Relaxed structures from a DFT study of interstitial Ru in In2O3 (Ia-3)

They can include metastable forms and reference structures, such as a clean host or a free molecule. Learned potentials proposed many of the starting structures, and made any amorphous part.

A periodic cell (In32O48Ru, charge +4, net moment 2 μB), relaxed in DD-RSH-CAM:
81
Lattice="0 0 -10.1568 0 10.1568 0 10.1568 0 0" pbc="T T T"
O 3.332 1.332 -9.165
O 6.462 3.728 -9.179
O 1.393 6.417 -9.162
O 8.692 8.696 -9.162
Ru 1.228 1.239 -8.949
O 1.369 9.376 -8.91
O 6.428 1.001 -8.769
O 9.387 1.264 -8.8
O 1.003 3.31 -8.823
O 8.82 5.956 -8.755
O 6.067 6.489 -8.805
O 4.139 8.728 -8.814
O 3.741 4.134 -8.733
In 5.092 2.582 -7.917
In 10.08 7.505 -7.923
In 2.243 5.091 -7.569
In 7.244 5.08 -7.607
In 7.968 10.134 -7.613
In 3.096 10.017 -7.508
In 5.133 7.584 -7.256
In 10.006 2.703 -7.097
O 1.343 1.041 -6.955
O 3.754 6.052 -6.485
O 6.444 9.196 -6.504
O 4.113 1.412 -6.431
O 6.051 3.671 -6.407
O 8.756 4.186 -6.413
O 0.981 6.456 -6.43
O 9.202 8.749 -6.446
O 8.755 1.364 -6.037
O 1.408 3.725 -6.035
O 6.508 6.428 -6.049
O 3.735 8.768 -5.994
In 5.129 0.003 -5.064
In 2.596 2.256 -5.069
In 5.104 5.104 -5.058
In 2.557 7.244 -5.086
In 7.606 7.952 -5.075
In 10.086 10.137 -5.053
In 7.583 2.908 -5.03
In 0.003 5.104 -5.028
O 1.399 8.815 -4.217
O 6.493 1.355 -4.1
O 3.677 3.757 -4.103
O 8.731 6.422 -4.112
O 3.732 0.984 -3.706
O 1.006 1.385 -3.73
O 9.194 3.659 -3.721
O 6.428 4.113 -3.651
O 1.356 6.065 -3.666
O 4.11 6.511 -3.733
O 6.045 8.734 -3.742
O 8.796 9.179 -3.655
In 10.138 7.578 -2.955
In 5.084 2.556 -2.912
In 2.251 10.051 -2.683
In 2.907 5.131 -2.572
In 7.953 5.088 -2.553
In 7.205 10.141 -2.581
In 10.124 2.55 -2.201
In 5.088 7.61 -2.209
O 8.72 0.982 -1.456
O 0.985 8.718 -1.464
O 4.183 3.743 -1.393
O 1.364 4.101 -1.416
O 6.423 6.05 -1.431
O 9.186 6.501 -1.357
O 3.712 9.197 -1.424
O 5.97 1.407 -1.347
O 8.745 3.711 -0.968
O 3.658 6.441 -0.966
O 6.504 8.803 -0.98
O 1.24 1.367 -0.698
In 9.812 9.804 -0.317
In 7.511 2.237 -0.082
In 2.703 3.104 -0.111
In 10.138 5.09 -0.056
In 5.109 5.134 -0.001
In 7.577 7.201 -0.02
In 2.548 7.966 -0.029
In 5.095 10.109 -0.027

A periodic cell (In32O48Ru, charge +3, net moment 1 μB), relaxed in DD-RSH-CAM:
81
Lattice="0 0 -10.1568 0 10.1568 0 10.1568 0 0" pbc="T T T"
O 3.444 1.335 -9.176
O 6.483 3.733 -9.177
O 1.409 6.416 -9.158
O 8.709 8.728 -9.168
Ru 1.256 1.246 -8.932
O 1.373 9.358 -8.854
O 6.424 1.001 -8.751
O 9.319 1.322 -8.784
O 1.012 3.335 -8.821
O 3.742 4.131 -8.755
O 6.073 6.495 -8.804
O 4.131 8.733 -8.795
O 8.829 5.984 -8.747
In 5.082 2.572 -7.935
In 10.114 7.552 -7.937
In 2.237 5.078 -7.581
In 7.251 5.087 -7.608
In 7.968 10.153 -7.602
In 3.068 10.046 -7.499
In 5.129 7.593 -7.254
In 10.006 2.672 -7.097
O 1.323 1.017 -6.788
O 3.749 6.052 -6.489
O 6.445 9.199 -6.491
O 4.12 1.413 -6.419
O 6.045 3.672 -6.414
O 8.761 4.183 -6.419
O 0.986 6.482 -6.431
O 9.206 8.758 -6.445
O 8.729 1.369 -6.014
O 1.399 3.743 -6.042
O 6.508 6.434 -6.045
O 3.731 8.774 -5.991
In 5.12 0.005 -5.051
In 2.574 2.236 -5.085
In 5.097 5.099 -5.065
In 2.555 7.258 -5.077
In 7.618 7.968 -5.073
In 10.131 10.153 -5.078
In 7.583 2.912 -5.028
In 0.004 5.116 -5.037
O 1.414 8.827 -4.171
O 6.489 1.358 -4.092
O 3.67 3.75 -4.114
O 8.739 6.436 -4.106
O 3.731 0.988 -3.682
O 1.006 1.407 -3.732
O 9.199 3.672 -3.714
O 6.432 4.121 -3.652
O 1.358 6.072 -3.667
O 4.116 6.512 -3.73
O 6.053 8.741 -3.73
O 8.81 9.194 -3.661
In 5.09 2.554 -2.908
In 10.147 7.599 -2.939
In 2.91 5.131 -2.573
In 2.229 10.11 -2.612
In 7.221 10.151 -2.567
In 7.968 5.089 -2.542
In 10.149 2.557 -2.193
In 5.091 7.621 -2.197
O 8.743 0.99 -1.454
O 4.191 3.746 -1.402
O 1.379 4.119 -1.414
O 6.436 6.057 -1.425
O 9.198 6.498 -1.35
O 0.985 8.719 -1.422
O 3.717 9.201 -1.408
O 6.002 1.419 -1.337
O 8.762 3.716 -0.958
O 3.671 6.445 -0.965
O 6.503 8.812 -0.969
O 1.328 1.368 -0.791
In 9.861 9.875 -0.277
In 2.709 3.051 -0.134
In 7.567 2.221 -0.034
In 5.118 5.127 -0.001
In 10.154 5.078 -0.03
In 7.597 7.219 -0.015
In 2.561 7.967 -0.013
In 5.086 10.139 -0.012

A periodic cell (In32O48Ru, charge +2), relaxed in DD-RSH-CAM:
81
Lattice="0 0 -10.1568 0 10.1568 0 10.1568 0 0" pbc="T T T"
O 3.502 1.329 -9.182
O 6.49 3.733 -9.181
O 1.415 6.42 -9.167
O 8.713 8.761 -9.177
Ru 1.253 1.253 -8.91
O 9.273 1.369 -8.784
O 0.981 3.5 -8.833
O 3.74 4.116 -8.766
O 6.067 6.49 -8.809
O 4.135 8.728 -8.788
O 1.378 9.272 -8.793
O 6.422 0.996 -8.749
O 8.824 6.019 -8.742
In 5.069 2.554 -7.951
In 10.146 7.593 -7.949
In 7.964 0.005 -7.603
In 2.212 5.068 -7.608
In 7.256 5.087 -7.616
In 3.033 10.03 -7.496
In 5.121 7.588 -7.256
In 10.031 2.666 -7.13
O 1.33 0.98 -6.662
O 3.738 6.041 -6.5
O 6.439 9.195 -6.491
O 4.117 1.396 -6.423
O 6.041 3.662 -6.425
O 8.765 4.175 -6.434
O 0.982 6.489 -6.43
O 9.197 8.758 -6.441
O 8.729 1.374 -6.028
O 1.397 3.74 -6.046
O 6.503 6.428 -6.046
O 3.729 8.764 -5.987
In 5.113 0 -5.05
In 10.154 0.001 -5.09
In 2.555 2.211 -5.094
In 5.085 5.084 -5.078
In 2.547 7.255 -5.075
In 7.624 7.968 -5.078
In 7.588 2.906 -5.042
In 0.001 5.112 -5.05
O 6.491 1.353 -4.096
O 3.662 3.737 -4.121
O 8.737 6.434 -4.104
O 1.421 8.824 -4.143
O 3.733 0.981 -3.673
O 0.996 1.414 -3.742
O 9.195 3.671 -3.724
O 6.429 4.116 -3.66
O 1.354 6.067 -3.672
O 4.117 6.503 -3.734
O 6.059 8.736 -3.728
O 8.816 9.197 -3.661
In 5.088 2.547 -2.907
In 10.152 7.603 -2.931
In 2.907 5.121 -2.575
In 2.214 10.146 -2.57
In 7.232 10.151 -2.56
In 7.969 5.084 -2.539
In 0.006 2.559 -2.199
In 5.085 7.623 -2.194
O 8.762 0.986 -1.45
O 4.176 3.728 -1.398
O 1.374 4.134 -1.434
O 6.435 6.058 -1.426
O 0.987 8.712 -1.401
O 3.722 9.196 -1.405
O 6.02 1.42 -1.339
O 9.198 6.501 -1.347
O 8.758 3.721 -0.966
O 3.672 6.438 -0.968
O 6.502 8.815 -0.965
O 1.37 1.378 -0.891
In 9.911 9.909 -0.252
In 2.667 3.032 -0.132
In 7.594 2.213 -0.017
In 0.002 5.073 -0.009
In 5.113 5.113 -0.006
In 7.603 7.231 -0.011
In 2.56 7.963 0
In 5.073 10.153 -0.005

A periodic cell (In32O48Ru, charge +1, net moment 1 μB), relaxed in DD-RSH-CAM:
81
Lattice="0 0 -10.1568 0 10.1568 0 10.1568 0 0" pbc="T T T"
O 3.501 1.326 -9.18
O 6.49 3.735 -9.182
O 1.417 6.419 -9.166
O 8.708 8.762 -9.171
Ru 1.254 1.253 -8.909
O 9.271 1.369 -8.79
O 0.983 3.5 -8.836
O 3.743 4.116 -8.766
O 6.07 6.492 -8.809
O 4.134 8.725 -8.788
O 1.373 9.27 -8.793
O 6.42 0.996 -8.746
O 8.826 6.019 -8.742
In 5.068 2.555 -7.949
In 10.147 7.595 -7.947
In 7.964 0.006 -7.604
In 2.214 5.068 -7.608
In 7.258 5.085 -7.617
In 3.027 10.029 -7.495
In 5.121 7.586 -7.256
In 10.029 2.667 -7.136
O 1.327 0.982 -6.663
O 3.74 6.041 -6.501
O 6.438 9.194 -6.492
O 4.117 1.396 -6.42
O 6.042 3.662 -6.423
O 8.765 4.175 -6.433
O 0.981 6.489 -6.427
O 9.193 8.754 -6.435
O 8.726 1.374 -6.029
O 1.397 3.742 -6.046
O 6.505 6.426 -6.046
O 3.731 8.765 -5.987
In 10.154 0.001 -5.092
In 2.555 2.213 -5.095
In 5.085 5.084 -5.078
In 2.546 7.258 -5.077
In 7.624 7.966 -5.076
In 5.114 0 -5.05
In 7.587 2.906 -5.042
In 0.001 5.112 -5.049
O 6.492 1.353 -4.093
O 3.662 3.739 -4.121
O 8.736 6.433 -4.103
O 1.421 8.825 -4.143
O 3.736 0.98 -3.673
O 0.997 1.416 -3.743
O 9.194 3.671 -3.725
O 6.426 4.116 -3.658
O 1.354 6.069 -3.671
O 4.117 6.504 -3.736
O 6.06 8.735 -3.729
O 8.817 9.198 -3.659
In 5.086 2.545 -2.905
In 10.151 7.604 -2.929
In 2.907 5.12 -2.576
In 2.216 10.147 -2.567
In 7.234 10.15 -2.558
In 7.967 5.086 -2.539
In 0.006 2.559 -2.2
In 5.087 7.623 -2.196
O 8.763 0.992 -1.455
O 4.176 3.73 -1.398
O 1.374 4.133 -1.437
O 6.434 6.059 -1.427
O 0.992 8.707 -1.4
O 3.728 9.192 -1.409
O 6.02 1.42 -1.337
O 9.2 6.503 -1.346
O 8.754 3.727 -0.971
O 3.671 6.437 -0.969
O 6.504 8.817 -0.963
O 1.37 1.372 -0.892
In 9.911 9.91 -0.252
In 2.668 3.026 -0.134
In 7.596 2.216 -0.016
In 0.002 5.071 -0.009
In 5.113 5.113 -0.005
In 7.605 7.233 -0.012
In 2.559 7.963 0
In 5.071 10.153 -0.004

A periodic cell (In32O48Ru, charge +5, atomic moments summing to 2.8 μB), relaxed in r2SCAN:
81
Lattice="0 0 -10.1568 0 10.1568 0 10.1568 0 0" pbc="T T T"
In 5.112 5.133 -10.153
O 6.472 3.741 -9.171
O 1.406 6.415 -9.156
O 3.236 1.31 -9.147
O 8.683 8.708 -9.145
Ru 1.195 1.194 -8.968
O 9.4 1.239 -8.856
O 1.015 3.233 -8.851
O 1.307 9.4 -8.923
O 6.416 1.006 -8.757
O 8.83 5.943 -8.751
O 6.052 6.514 -8.809
O 4.089 8.735 -8.799
O 3.735 4.103 -8.738
In 5.1 2.59 -7.896
In 10.068 7.5 -7.904
In 2.268 5.101 -7.572
In 7.239 5.095 -7.601
In 7.942 10.125 -7.612
In 3.075 10 -7.438
In 5.133 7.586 -7.246
In 10.001 2.725 -7.087
O 1.312 1.016 -6.93
O 3.775 6.052 -6.493
O 6.421 9.205 -6.511
O 4.104 1.424 -6.428
O 6.053 3.669 -6.388
O 8.761 4.215 -6.422
O 0.992 6.471 -6.421
O 9.206 8.752 -6.433
O 8.737 1.363 -6.074
O 1.426 3.735 -6.059
O 6.53 6.43 -6.039
O 3.741 8.76 -5.947
In 5.135 0.01 -5.051
In 2.591 2.267 -5.062
In 2.562 7.239 -5.067
In 7.613 7.958 -5.067
In 10.096 10.154 -5.056
In 7.587 2.916 -5.031
In 0.011 5.111 -5.028
In 5.118 5.117 -5.045
O 1.412 8.83 -4.22
O 6.515 1.353 -4.111
O 3.67 3.774 -4.11
O 8.724 6.42 -4.115
O 3.742 0.992 -3.691
O 1.007 1.406 -3.748
O 9.206 3.652 -3.742
O 4.124 6.529 -3.732
O 6.048 8.723 -3.742
O 6.431 4.123 -3.633
O 1.354 6.051 -3.648
O 8.815 9.202 -3.621
In 10.149 7.579 -2.97
In 5.096 2.561 -2.923
In 2.259 10.068 -2.663
In 2.917 5.132 -2.575
In 7.96 5.096 -2.55
In 7.192 10.148 -2.583
In 10.126 2.55 -2.221
In 5.096 7.612 -2.204
O 8.71 1.017 -1.479
O 1.018 8.684 -1.454
O 4.216 3.74 -1.402
O 1.364 4.088 -1.426
O 6.421 6.047 -1.44
O 3.73 9.205 -1.411
O 5.944 1.411 -1.333
O 9.203 6.541 -1.347
O 8.753 3.73 -0.957
O 3.652 6.42 -0.957
O 6.541 8.815 -0.96
O 1.242 1.307 -0.763
In 9.738 9.738 -0.424
In 2.725 3.075 -0.161
In 7.501 2.259 -0.095
In 10.155 5.106 -0.066
In 7.579 7.192 -0.015
In 2.551 7.941 -0.038
In 5.106 10.097 -0.008
